ZrTi2Si2 (P4/mbm)

This crystal was derived from Ti3Si2 (P4/mbm) by replacing 33.3% of the Ti by Zr in an ordered pattern.

Method
Structure relaxed by r2SCAN in the program VASP. Relaxed separately: PBEsol (GPAW), the machine-learned potential PET-OMAD-S and SG4 (VASP).

Computing times, on virtual CPUs of a shared Intel Xeon server
Method | k-points | One run
r2SCAN (VASP) | 5×5×10 | not given
r2SCAN (GPAW) | 5×5×10 | 8.7 min on 8 CPUs
PBEsol (GPAW) | 5×5×10 | 3.7 min on 2 CPUs
SG4 (VASP) | 5×5×10 | not given
PET-OMAD-S | n/a | under 1 s on 1 CPU
One run is the wall time to compute the 10-atom cell from scratch, at fixed geometry with those k-points, plus any analysis of its bands, orbitals and charges, which differs between methods.

SG4 is a GGA for solids, built on the semiclassical atom's expansion to fourth order. The density of states is a broadened average over interpolated bands, and can be 20% or more from the value at the Fermi level itself.

Structure
{"space_group": "P4/mbm (No. 127)", "abc_angstrom": [6.934, 6.934, 3.391], "angles": [90, 90, 90], "sites": [["Si", "4g", 0.1227, 0.3773, 0], ["Zr", "2a", 0, 0, 0], ["Ti", "4h", 0.328, 0.172, 0.5]]}

Properties
Method | Formation energy (eV/atom) | Volume per atom (Å³) | Bulk modulus (GPa) | Density of states within 0.4 eV of E_F (states/eV per atom)
r2SCAN | −0.781 | 16.30 | n/a | 0.69
PBEsol | −0.823 | 15.91 | n/a | 0.71
PET-OMAD-S | −0.832 | 15.94 | 132 | n/a
SG4 | −0.876 | 15.91 | n/a | 0.71

It has no band gap in r2SCAN, and the states at the Fermi level are mainly Ti d and Zr d.

Stability
At 0 K, PET-OMAD-S finds no imaginary vibration in a supercell of 20 atoms. Its r2SCAN energy of mixing from Ti3Si2 and Zr3Si2 in the P4/mbm structure is +64 meV/atom.